Ta4NbGa3 (I4/mmm)

Ta4NbGa3 was built from Ti4NbGa3 (I4/mmm) by replacing Ti by Ta.

Method
We optimised the atoms and lattice with plane-wave r2SCAN in VASP, keeping the symmetry. We then ran the hybrid HSE06 (VASP) on the result. For comparison we relaxed it with the machine-learned potential MACE-MPA-0 and LAK (VASP).

Computing times, on virtual CPUs of a shared Intel Xeon server
Method | k-points | One run
r2SCAN (VASP) | 8×8×8 | 4 min on 2 CPUs
LAK (VASP) | 8×8×8 | 3.1 min on 6 CPUs
HSE06 (VASP) | 8×8×8 | 87 min on 16 CPUs
N12-SX (VASP) | 8×8×8 | 1.8 h on 16 CPUs
MACE-MPA-0 | n/a | under 1 s on 1 CPU
One run is the wall time to compute the 8-atom cell from scratch, at fixed geometry with those k-points, plus any analysis of its bands, orbitals and charges, which differs between methods. HSE06 (VASP) takes its exact exchange from every second k-point along each axis. N12-SX (VASP) takes its exact exchange from every second k-point along each axis.

The cell's proportions changed by 43% as it relaxed. A machine-learned potential finds that this structure, once disturbed, distorts and gains at least 11 meV per atom. Optical values are for the mean permittivity over polarisations, from direct transitions, broadened by 0.1 eV or more, and lack excitons, local fields and phonons. They have a k-mesh of their own (12×12×12), which can leave them a few per cent off. Free electrons have Gaussian fillings of 0.2 eV here, and an assumed damping of 0.1 eV. In tests on known metals, the reflectance of orange or red light was typically 5 points off, but up to 30 in coloured ones such as copper and gold. In tests on known crystals, the index and extinction at 193 nm were typically 0.1 off, and at times 0.6. HSE06 tends to make a metal's bands too wide and its moments too large, so a GGA is often nearer to measurement. The density of states is a broadened average over interpolated bands, and can be 20% or more from the value at the Fermi level itself.

Structure
The crystal is tetragonal, I4/mmm (No. 139), with a = 3.956 Å, c = 17.159 Å. Its sites are Ta 8g (0, 1/2, 0.1294); Ga 2b (0, 0, 1/2), 4e (0, 0, 0.2489); Nb 2a (0, 0, 0).

Properties
Property | r2SCAN | HSE06 | MACE-MPA-0 | LAK
Formation energy (eV/atom) | −0.175 | n/a | −0.135 | −0.186
Volume per atom (Å³) | 16.78 | n/a | 16.94 | 17.50
Reflectance at 589 nm (%) | 54.8 | n/a | n/a | 54.7
Refractive index at 589 nm | 3.32 | n/a | n/a | 3.25
Extinction coefficient at 193 nm | 2.44 | n/a | n/a | 2.40
Density of states at E_F (states/eV per atom) | 0.45 | 0.36 | n/a | 0.46

It has no band gap in r2SCAN, and the states at the Fermi level are mainly Ta d. It has none in HSE06 or N12-SX either.

Stability
At 0 K, MACE-MPA-0 finds it unstable against strain.